Relaxed structures: Bi2TeO6

In Bi2TeO6, every Bi atom was replaced by As or Sb. Each began in the structure of Bi2TeO6, and the atoms and the lattice relaxed within its symmetry.

As2TeO6 (Aea2), unstable to distortion according to a learned potential, relaxed in PBEsol (VASP):
{"group": "Aea2", "cell": {"a": 4.889, "b": 18.453, "c": 5.313}, "sites": [["As", "8b", 0.0843, 0.165, 0.0112], ["O", "8b", 0.1624, 0.0936, 0.3993], ["O", "8b", 0.1743, 0.2118, 0.7155], ["O", "8b", 0.2481, 0.4603, 0.185], ["Te", "4a", 0, 0, 0.4366]]}

Sb2TeO6 (Aea2), relaxed in PBEsol (VASP) (doubtful: two programs disagree under PBEsol):
{"group": "Aea2", "cell": {"a": 5.029, "b": 17.88, "c": 5.406}, "sites": [["O", "8b", 0.1435, 0.0988, 0.395], ["O", "8b", 0.1699, 0.225, 0.7158], ["O", "8b", 0.2475, 0.4624, 0.171], ["Sb", "8b", 0.0325, 0.1716, 0.0367], ["Te", "4a", 0, 0, 0.4218]]}
